Relaxed structures: KZnF3

In KZnF3, a fraction x of the Zn atoms was replaced by Mg. Every composition used one cell of 10 atoms with 2 of these sites, and the atoms and the lattice relaxed.

KZnF3 (Pm-3m), relaxed in LDA (CP2K):
{"group": "Pm-3m", "cell": {"a": 3.989}, "sites": [["F", "3c", 0, 0.5, 0.5], ["K", "1a", 0, 0, 0], ["Zn", "1b", 0.5, 0.5, 0.5]]}

K2MgZnF6 (Fm-3m), relaxed in r2SCAN (our DFT code):
{"group": "Fm-3m", "cell": {"a": 8.026}, "sites": [["F", "24e", 0, 0, 0.2472], ["K", "8c", 0.25, 0.25, 0.25], ["Mg", "4a", 0, 0, 0], ["Zn", "4b", 0, 0, 0.5]]}

K2MgZnF6 (Fm-3m), relaxed in LDA (CP2K):
{"group": "Fm-3m", "cell": {"a": 7.928}, "sites": [["F", "24e", 0, 0, 0.2477], ["K", "8c", 0.25, 0.25, 0.25], ["Mg", "4a", 0, 0, 0], ["Zn", "4b", 0, 0, 0.5]]}

KMgF3 (Pm-3m), relaxed in r2SCAN (our DFT code):
{"group": "Pm-3m", "cell": {"a": 3.981}, "sites": [["F", "3c", 0, 0.5, 0.5], ["K", "1a", 0, 0, 0], ["Mg", "1b", 0.5, 0.5, 0.5]]}

KMgF3 (Pm-3m), relaxed in LDA (CP2K):
{"group": "Pm-3m", "cell": {"a": 3.937}, "sites": [["F", "3c", 0, 0.5, 0.5], ["K", "1a", 0, 0, 0], ["Mg", "1b", 0.5, 0.5, 0.5]]}
